Computed properties of Li4ReWS6 (R32)

Li4ReWS6 was modelled from Li2ReO3 (R3c) by replacing O by S, then making a 2 + 2 superlattice of Re and W (0001) planes.

We optimised the atoms and lattice with plane-wave r2SCAN in VASP, keeping the symmetry. For comparison we relaxed it with PBEsol (Quantum ESPRESSO) and the machine-learned potential PET-OMat-S.

Computing times, on virtual CPUs of a shared Intel Xeon server
Method | k-points | One run
r2SCAN (VASP) | 6×6×6 | not given
PBEsol (Quantum ESPRESSO) | 6×6×6 | 6.8 min on 16 CPUs
PET-OMat-S | n/a | under 1 s on 1 CPU
One run is the wall time to compute the 24-atom cell from scratch, at fixed geometry with those k-points, plus any analysis of its bands, orbitals and charges, which differs between methods.

The formation energy's elemental references include the S8 molecule. The density of states is a broadened average over interpolated bands, and can be 20% or more from the value at the Fermi level itself.

data_Li4ReWS6
_symmetry_space_group_name_H-M 'R32'
_symmetry_Int_Tables_number 155
_cell_length_a 6.059
_cell_length_b 6.059
_cell_length_c 33.931
_cell_angle_alpha 90
_cell_angle_beta 90
_cell_angle_gamma 120
loop_
_atom_site_label
_atom_site_fract_x
_atom_site_fract_y
_atom_site_fract_z
Li1 0 0 0.2111
Li2 0 0 0.288
Li3 0 0 0.4614
Li4 0 0 0.0373
S1 0.3162 0.3323 0.0826
S2 0 0.352 0.5
S3 0 0.3483 0
W1 0 0 0.1219
Re1 0 0 0.3721

Formation energy (eV/atom): r2SCAN gives −0.909, PBEsol gives −0.833, PET-OMat-S gives −0.762
Volume per atom (Å³): r2SCAN gives 14.98, PBEsol gives 14.59, PET-OMat-S gives 15.15
Bulk modulus (GPa): PET-OMat-S gives 83
Density of states within 0.4 eV of E_F (states/eV per atom): r2SCAN gives 0.45, PBEsol gives 0.46

It has no band gap in r2SCAN, and the states at the Fermi level are mainly Re d and W d. The hybrid HSE06 in the program VASP has no result, as it failed a test of convergence.

At 0 K, PET-OMat-S finds no imaginary vibration at the zone centre.